Relaxed structures: CoAgCu3

Biaxial strain was applied to CoAgCu3 in the (0001) plane. Positive strain is tensile. The atoms and the rest of the lattice relaxed, so that the only stress is the imposed one.

CoAgCu3 (R3m), spin-polarized, relaxed in r2SCAN (VASP):
{"group": "R3m", "cell": {"a": 2.616, "c": 32.176}, "sites": [["Ag", "3a", 0, 0, 0], ["Co", "3a", 0, 0, 0.1984], ["Cu", "3a", 0, 0, 0.4054], ["Cu", "3a", 0, 0, 0.5948], ["Cu", "3a", 0, 0, 0.8015]]}

CoAgCu3 (R3m), spin-polarized, relaxed in BEEF-vdW (VASP):
{"group": "R3m", "cell": {"a": 2.67, "c": 32.658}, "sites": [["Ag", "3a", 0, 0, 0.0003], ["Co", "3a", 0, 0, 0.8016], ["Cu", "3a", 0, 0, 0.1977], ["Cu", "3a", 0, 0, 0.4059], ["Cu", "3a", 0, 0, 0.5945]]}

CoAgCu3 (R3m), -1% biaxial strain in the (0001) plane, spin-polarized, relaxed in r2SCAN (VASP):
{"group": "R3m", "cell": {"a": 2.59, "c": 32.405}, "sites": [["Ag", "3a", 0, 0, 0], ["Co", "3a", 0, 0, 0.1983], ["Cu", "3a", 0, 0, 0.4054], ["Cu", "3a", 0, 0, 0.5947], ["Cu", "3a", 0, 0, 0.8015]]}

CoAgCu3 (R3m), -1% biaxial strain in the (0001) plane, spin-polarized, relaxed in PBEsol (VASP):
{"group": "R3m", "cell": {"a": 2.576, "c": 31.863}, "sites": [["Ag", "3a", 0, 0, 0.0002], ["Co", "3a", 0, 0, 0.8016], ["Cu", "3a", 0, 0, 0.1979], ["Cu", "3a", 0, 0, 0.4056], ["Cu", "3a", 0, 0, 0.5948]]}

CoAgCu3 (R3m), -1% biaxial strain in the (0001) plane, spin-polarized, relaxed in BEEF-vdW (VASP):
{"group": "R3m", "cell": {"a": 2.643, "c": 32.877}, "sites": [["Ag", "3a", 0, 0, 0.9997], ["Co", "3a", 0, 0, 0.1984], ["Cu", "3a", 0, 0, 0.4056], ["Cu", "3a", 0, 0, 0.5941], ["Cu", "3a", 0, 0, 0.8023]]}

CoAgCu3 (R3m), -2% biaxial strain in the (0001) plane, spin-polarized, relaxed in r2SCAN (VASP):
{"group": "R3m", "cell": {"a": 2.563, "c": 32.625}, "sites": [["Ag", "3a", 0, 0, 0], ["Co", "3a", 0, 0, 0.8017], ["Cu", "3a", 0, 0, 0.1984], ["Cu", "3a", 0, 0, 0.4053], ["Cu", "3a", 0, 0, 0.5946]]}

CoAgCu3 (R3m), -2% biaxial strain in the (0001) plane, spin-polarized, relaxed in PBEsol (VASP):
{"group": "R3m", "cell": {"a": 2.55, "c": 32.093}, "sites": [["Ag", "3a", 0, 0, 0.0002], ["Co", "3a", 0, 0, 0.8016], ["Cu", "3a", 0, 0, 0.1979], ["Cu", "3a", 0, 0, 0.4056], ["Cu", "3a", 0, 0, 0.5947]]}

CoAgCu3 (R3m), -2% biaxial strain in the (0001) plane, spin-polarized, relaxed in BEEF-vdW (VASP):
{"group": "R3m", "cell": {"a": 2.616, "c": 33.089}, "sites": [["Ag", "3a", 0, 0, 0.9997], ["Co", "3a", 0, 0, 0.1983], ["Cu", "3a", 0, 0, 0.4056], ["Cu", "3a", 0, 0, 0.5941], ["Cu", "3a", 0, 0, 0.8023]]}

CoAgCu3 (R3m), -3% biaxial strain in the (0001) plane, spin-polarized, relaxed in r2SCAN (VASP):
{"group": "R3m", "cell": {"a": 2.537, "c": 32.845}, "sites": [["Ag", "3a", 0, 0, 0.9999], ["Co", "3a", 0, 0, 0.1983], ["Cu", "3a", 0, 0, 0.4055], ["Cu", "3a", 0, 0, 0.5946], ["Cu", "3a", 0, 0, 0.8016]]}

CoAgCu3 (R3m), -3% biaxial strain in the (0001) plane, spin-polarized, relaxed in PBEsol (VASP):
{"group": "R3m", "cell": {"a": 2.524, "c": 32.325}, "sites": [["Ag", "3a", 0, 0, 0.0002], ["Co", "3a", 0, 0, 0.8016], ["Cu", "3a", 0, 0, 0.1978], ["Cu", "3a", 0, 0, 0.4057], ["Cu", "3a", 0, 0, 0.5947]]}

CoAgCu3 (R3m), -3% biaxial strain in the (0001) plane, spin-polarized, relaxed in BEEF-vdW (VASP):
{"group": "R3m", "cell": {"a": 2.59, "c": 33.303}, "sites": [["Ag", "3a", 0, 0, 0.9997], ["Co", "3a", 0, 0, 0.1983], ["Cu", "3a", 0, 0, 0.4056], ["Cu", "3a", 0, 0, 0.5941], ["Cu", "3a", 0, 0, 0.8023]]}

CoAgCu3 (R3m), -3% biaxial strain in the (0001) plane, other dimensions held, spin-polarized, relaxed in r2SCAN (VASP):
{"group": "R3m", "cell": {"a": 2.537, "c": 32.177}, "sites": [["Ag", "3a", 0, 0, 0], ["Co", "3a", 0, 0, 0.1984], ["Cu", "3a", 0, 0, 0.4053], ["Cu", "3a", 0, 0, 0.5949], ["Cu", "3a", 0, 0, 0.8015]]}

CoAgCu3 (R3m), -3% biaxial strain in the (0001) plane, other dimensions held, spin-polarized, relaxed in PBEsol (VASP):
{"group": "R3m", "cell": {"a": 2.524, "c": 31.635}, "sites": [["Ag", "3a", 0, 0, 0.0002], ["Co", "3a", 0, 0, 0.8016], ["Cu", "3a", 0, 0, 0.1979], ["Cu", "3a", 0, 0, 0.4054], ["Cu", "3a", 0, 0, 0.5949]]}

CoAgCu3 (R3m), -3% biaxial strain in the (0001) plane, other dimensions held, spin-polarized, relaxed in BEEF-vdW (VASP):
{"group": "R3m", "cell": {"a": 2.59, "c": 32.659}, "sites": [["Ag", "3a", 0, 0, 0.9998], ["Co", "3a", 0, 0, 0.1984], ["Cu", "3a", 0, 0, 0.4053], ["Cu", "3a", 0, 0, 0.5944], ["Cu", "3a", 0, 0, 0.8021]]}
